Computed properties of RuIrAlCu (P3m1)

This crystal was modelled from RuIrAgCu (P3m1; itself made from RuIr by substitution) by replacing Ag by Al.

How was it computed?
The geometry is from PBEsol (420 eV cutoff) under symmetry constraints.

Computing times, on virtual CPUs of a shared Intel Xeon (Granite Rapids) server
Method | k-points | One run
PBEsol | 15×15×4 | 30 s on 1 CPU
One run is the wall time to compute the 4-atom cell from scratch, at fixed geometry with those k-points, plus any analysis of its bands, orbitals and charges, which differs between methods.

The plasma energy is the unscreened one, from the bands' slopes on the Fermi surface, which was sampled on a fine grid of its own, and not on the k-mesh. It is not the plasmon's energy, which is shifted by transitions between bands. Among metals that have been measured, Drude fits to optical data mostly come within 10% of such values for simple and noble metals. They are up to about 40% lower for transition metals and their compounds, and lower still for strongly correlated ones. The mean over directions is a root mean square. Spin-orbit coupling can matter with Ir: in tests on metals with 5d elements, it lowered the plasma energy by 5% typically and 17% at most. The resistivity is only the part that phonons cause in a perfect, ordered crystal, by the Boltzmann equation with harmonic phonons and no thermal expansion. In tests, half of 39 compounds measured 1.2 to 2 times PBEsol's, in part from their defects. A third measured more, carbides often several times as much, and a few somewhat less. Spin-orbit coupling is left out, and can matter with Ir: in tests with Ta, W, Re, Ir and Pt, leaving it out put the resistivity 4 to 36% low. The mean over directions is the inverse of the mean conductivity, and is near a polycrystal's value.

Where are the atoms?
The crystal is trigonal (P3m1). Its primitive cell in fractional coordinates:
a, b, c = 2.731, 2.731, 8.278 Å; α, β, γ = 90°, 90°, 120°
Cu 0.3333 0.6667 0.2574
Ru 0 0 0.0003
Al 0 0 0.4976
Ir 0.3333 0.6667 0.7447

What does the calculation predict?
Formation energy (eV/atom): PBEsol gives −0.074
Volume per atom (Å³): PBEsol gives 13.36
Resistivity from phonons at 300 K (mean over directions), in μΩ cm: PBEsol gives 23.2
Drude plasma energy (mean over directions), in eV: PBEsol gives 4.82

It has no band gap in PBEsol, and the states at the Fermi level are mainly Ru d and Ir d.

What is known of its stability?
At 0 K, PBEsol finds no imaginary vibration in a supercell of 128 atoms.